Crystal record: RuNiAl4 (R-3m)

RuNiAl4 was built from RuNiSi4 (R-3m; itself made from NiSi2 by substitution) by replacing Si by Al.

How was it computed?
PBEsol: plane-wave DFT (GPAW), gave the structure
PET-OMat-S: machine-learned potential, relaxed for itself

Computing times, on virtual CPUs of a shared server
Method | k-points | One run
PBEsol (GPAW) | 12×12×12 | 4.5 min on 8 CPUs
r2SCAN (VASP) | 12×12×12 | not given
PET-OMat-S | n/a | under 1 s on 1 CPU
One run is the wall time to compute the 6-atom cell from scratch, at fixed geometry with those k-points, plus any analysis of its bands, orbitals and charges, which differs between methods.

The density of states is a broadened average over interpolated bands, and can be 20% or more from the value at the Fermi level itself. The properties listed below are for a state with no moment on Ni.

Where are the atoms?
{"space_group": "R-3m (No. 166, hexagonal axes)", "abc_angstrom": [4.037, 4.037, 20.106], "angles": [90, 90, 120], "sites": [["Al", "6c", 0, 0, 0.3732], ["Al", "6c", 0, 0, 0.1221], ["Ni", "3a", 0, 0, 0], ["Ru", "3b", 0, 0, 0.5]]}

What is known of its stability?
At 0 K, PET-OMat-S finds a vibration that is very soft or unstable.

What does the calculation predict?
Method | Formation energy (eV/atom) | Volume per atom (Å³) | Bulk modulus (GPa) | Density of states at E_F (states/eV per atom)
PBEsol | −0.341 | 15.76 | n/a | 0.55
PET-OMat-S | −0.375 | 16.08 | 114 | n/a

It has no band gap in PBEsol, and the states at the Fermi level are mainly Ru d and Ni d.